HfSnSO3 (Cm)

HfSnSO3 was modelled from HfTiO4 (P-421m; itself made from TiO2 by substitution) by replacing Ti by Sn, then replacing 25% of the O by S in an ordered pattern.

Method
The geometry is from r2SCAN (VASP, 520 eV cutoff) under symmetry constraints. Values from PBE (VASP) and the machine-learned potential SevenNet-l3i5 follow a separate relaxation.

Computing times, on virtual CPUs of a shared server
Method | k-points | One run
r2SCAN (VASP) | 7×7×5 | 3 min on 6 CPUs
PBE (VASP) | 7×7×5 | 5.7 min on 2 CPUs
SevenNet-l3i5 | n/a | under 1 s on 1 CPU
One run is the wall time to compute the 12-atom cell from scratch, at fixed geometry with those k-points, plus any analysis of its bands, orbitals and charges, which differs between methods.

A machine-learned potential finds that this structure, once disturbed, distorts and gains at least 17 meV per atom. The formation energy's elemental references include the S8 molecule.

Structure
data_HfSnSO3
_symmetry_space_group_name_H-M 'Cm'
_symmetry_Int_Tables_number 8
_cell_length_a 7.92
_cell_length_b 6.713
_cell_length_c 6.502
_cell_angle_alpha 90
_cell_angle_beta 91.82
_cell_angle_gamma 90
loop_
_atom_site_label
_atom_site_fract_x
_atom_site_fract_y
_atom_site_fract_z
S1 0.776 0 0.8728
O1 0.4998 0.1873 0.1275
O2 0.1813 0 0.866
O3 0.8189 0 0.3814
O4 0.498 0.1888 0.624
S2 0.2214 0 0.3738
Sn1 0.9986 0 0.1239
Sn2 0.4411 0 0.8746
Hf1 0.0018 0 0.6261
Hf2 0.5653 0 0.3784

Properties
Property | r2SCAN | PBE | SevenNet-l3i5
Band gap (eV) | 1.87 | 1.20 | n/a
Formation energy (eV/atom) | −2.276 | −2.017 | −2.020
Volume per atom (Å³) | 14.40 | 14.85 | 14.82
Harmonic-mean electron mass (m_e) | 0.430 | 0.343 | n/a
Harmonic-mean hole mass (m_e) | 1.70 | 1.67 | n/a

In r2SCAN the gap is direct; the valence edge is mainly S p and O p.

Stability
At 0 K, SevenNet-l3i5 finds it unstable, with imaginary vibration at the zone centre (down to 78i cm⁻¹).